Relaxed structures: LiZrPdAl

In LiZrPdAl, one Li atom in 8 was replaced by Be, Na or Mg. All runs used one cell of 32 atoms, in which the atoms and the lattice relaxed.

LiZrPdAl (F-43m), relaxed in r2SCAN+D3(BJ)-ATM (our DFT code):
{"group": "F-43m", "cell": {"a": 6.316}, "sites": [["Al", "4c", 0.25, 0.25, 0.25], ["Li", "4a", 0, 0, 0], ["Pd", "4b", 0, 0, 0.5], ["Zr", "4d", 0.25, 0.25, 0.75]]}

LiZrPdAl (F-43m), relaxed in HSE06 (our DFT code):
{"group": "F-43m", "cell": {"a": 6.324}, "sites": [["Al", "4c", 0.25, 0.25, 0.25], ["Li", "4a", 0, 0, 0], ["Pd", "4b", 0, 0, 0.5], ["Zr", "4d", 0.25, 0.25, 0.75]]}

LiZrPdAl (F-43m), relaxed in rev-vdW-DF2 (CP2K):
{"group": "F-43m", "cell": {"a": 6.362}, "sites": [["Al", "4c", 0.25, 0.25, 0.25], ["Li", "4a", 0, 0, 0], ["Pd", "4b", 0, 0, 0.5], ["Zr", "4d", 0.25, 0.25, 0.75]]}

Be substituting for Li in LiZrPdAl (F-43m), 1 in 8, relaxed in r2SCAN (our DFT code):
{"group": "F-43m", "cell": {"a": 12.664}, "sites": [["Al", "16e", 0.1223, 0.1223, 0.8777], ["Al", "16e", 0.126, 0.126, 0.374], ["Be", "4a", 0, 0, 0], ["Li", "4b", 0, 0, 0.5], ["Li", "24g", 0.001, 0.25, 0.25], ["Pd", "4c", 0.25, 0.25, 0.25], ["Pd", "4d", 0.25, 0.25, 0.75], ["Pd", "24f", 0, 0, 0.2531], ["Zr", "16e", 0.1227, 0.1227, 0.1227], ["Zr", "16e", 0.1256, 0.1256, 0.6256]]}

Be substituting for Li in LiZrPdAl (F-43m), 1 in 8, relaxed in PBEsol (our DFT code):
{"group": "F-43m", "cell": {"a": 12.585}, "sites": [["Al", "16e", 0.1226, 0.1226, 0.8774], ["Al", "16e", 0.1259, 0.1259, 0.3741], ["Be", "4a", 0, 0, 0], ["Li", "4b", 0, 0, 0.5], ["Li", "24g", 0.001, 0.25, 0.25], ["Pd", "4c", 0.25, 0.25, 0.25], ["Pd", "4d", 0.25, 0.25, 0.75], ["Pd", "24f", 0, 0, 0.2527], ["Zr", "16e", 0.1227, 0.1227, 0.1227], ["Zr", "16e", 0.1255, 0.1255, 0.6255]]}

Be substituting for Li in LiZrPdAl (F-43m), 1 in 8, relaxed in r2SCAN+D3(BJ)-ATM (our DFT code):
{"group": "F-43m", "cell": {"a": 12.618}, "sites": [["Al", "16e", 0.1223, 0.1223, 0.8777], ["Al", "16e", 0.126, 0.126, 0.374], ["Be", "4a", 0, 0, 0], ["Li", "4b", 0, 0, 0.5], ["Li", "24g", 0.001, 0.25, 0.25], ["Pd", "4c", 0.25, 0.25, 0.25], ["Pd", "4d", 0.25, 0.25, 0.75], ["Pd", "24f", 0, 0, 0.253], ["Zr", "16e", 0.1227, 0.1227, 0.1227], ["Zr", "16e", 0.1256, 0.1256, 0.6256]]}

Na substituting for Li in LiZrPdAl (F-43m), 1 in 8, relaxed in r2SCAN (our DFT code):
{"group": "F-43m", "cell": {"a": 12.727}, "sites": [["Al", "16e", 0.1241, 0.1241, 0.3759], ["Al", "16e", 0.1279, 0.1279, 0.8721], ["Li", "4b", 0, 0, 0.5], ["Li", "24g", 0.0005, 0.25, 0.75], ["Na", "4a", 0, 0, 0], ["Pd", "4c", 0.25, 0.25, 0.25], ["Pd", "4d", 0.25, 0.25, 0.75], ["Pd", "24f", 0, 0, 0.2503], ["Zr", "16e", 0.1243, 0.1243, 0.6243], ["Zr", "16e", 0.1268, 0.1268, 0.1268]]}

Na substituting for Li in LiZrPdAl (F-43m), 1 in 8, relaxed in PBEsol (our DFT code):
{"group": "F-43m", "cell": {"a": 12.648}, "sites": [["Al", "16e", 0.1242, 0.1242, 0.3758], ["Al", "16e", 0.1278, 0.1278, 0.8722], ["Li", "4b", 0, 0, 0.5], ["Li", "24g", 0.0004, 0.25, 0.75], ["Na", "4a", 0, 0, 0], ["Pd", "4c", 0.25, 0.25, 0.25], ["Pd", "4d", 0.25, 0.25, 0.75], ["Pd", "24f", 0, 0, 0.2504], ["Zr", "16e", 0.1244, 0.1244, 0.6244], ["Zr", "16e", 0.1268, 0.1268, 0.1268]]}

Na substituting for Li in LiZrPdAl (F-43m), 1 in 8, relaxed in r2SCAN+D3(BJ)-ATM (our DFT code):
{"group": "F-43m", "cell": {"a": 12.681}, "sites": [["Al", "16e", 0.1242, 0.1242, 0.3758], ["Al", "16e", 0.1279, 0.1279, 0.8721], ["Li", "4b", 0, 0, 0.5], ["Li", "24g", 0.0004, 0.25, 0.75], ["Na", "4a", 0, 0, 0], ["Pd", "4c", 0.25, 0.25, 0.25], ["Pd", "4d", 0.25, 0.25, 0.75], ["Pd", "24f", 0, 0, 0.2502], ["Zr", "16e", 0.1243, 0.1243, 0.6243], ["Zr", "16e", 0.1268, 0.1268, 0.1268]]}

Na substituting for Li in LiZrPdAl (F-43m), 1 in 8, relaxed in HSE06 (our DFT code):
{"group": "F-43m", "cell": {"a": 12.699}, "sites": [["Al", "16e", 0.1241, 0.1241, 0.3759], ["Al", "16e", 0.1278, 0.1278, 0.8722], ["Li", "4b", 0, 0, 0.5], ["Li", "24g", 0.0006, 0.25, 0.75], ["Na", "4a", 0, 0, 0], ["Pd", "4c", 0.25, 0.25, 0.25], ["Pd", "4d", 0.25, 0.25, 0.75], ["Pd", "24f", 0, 0, 0.2504], ["Zr", "16e", 0.1243, 0.1243, 0.6243], ["Zr", "16e", 0.1269, 0.1269, 0.1269]]}

Mg substituting for Li in LiZrPdAl (F-43m), 1 in 8, relaxed in r2SCAN (our DFT code):
{"group": "F-43m", "cell": {"a": 12.732}, "sites": [["Al", "16e", 0.124, 0.124, 0.376], ["Al", "16e", 0.1266, 0.1266, 0.8734], ["Li", "4b", 0, 0, 0.5], ["Li", "24g", 0.001, 0.25, 0.75], ["Mg", "4a", 0, 0, 0], ["Pd", "4c", 0.25, 0.25, 0.25], ["Pd", "4d", 0.25, 0.25, 0.75], ["Pd", "24f", 0, 0, 0.2497], ["Zr", "16e", 0.1245, 0.1245, 0.6245], ["Zr", "16e", 0.1276, 0.1276, 0.1276]]}

Mg substituting for Li in LiZrPdAl (F-43m), 1 in 8, relaxed in PBEsol (our DFT code):
{"group": "F-43m", "cell": {"a": 12.653}, "sites": [["Al", "16e", 0.1241, 0.1241, 0.3759], ["Al", "16e", 0.1269, 0.1269, 0.8731], ["Li", "4b", 0, 0, 0.5], ["Li", "24g", 0.0009, 0.25, 0.75], ["Mg", "4a", 0, 0, 0], ["Pd", "4c", 0.25, 0.25, 0.25], ["Pd", "4d", 0.25, 0.25, 0.75], ["Pd", "24f", 0, 0, 0.2498], ["Zr", "16e", 0.1244, 0.1244, 0.6244], ["Zr", "16e", 0.1275, 0.1275, 0.1275]]}

Mg substituting for Li in LiZrPdAl (F-43m), 1 in 8, relaxed in r2SCAN+D3(BJ)-ATM (our DFT code):
{"group": "F-43m", "cell": {"a": 12.685}, "sites": [["Al", "16e", 0.124, 0.124, 0.376], ["Al", "16e", 0.1266, 0.1266, 0.8734], ["Li", "4b", 0, 0, 0.5], ["Li", "24g", 0.001, 0.25, 0.75], ["Mg", "4a", 0, 0, 0], ["Pd", "4c", 0.25, 0.25, 0.25], ["Pd", "4d", 0.25, 0.25, 0.75], ["Pd", "24f", 0, 0, 0.2497], ["Zr", "16e", 0.1244, 0.1244, 0.6244], ["Zr", "16e", 0.1276, 0.1276, 0.1276]]}
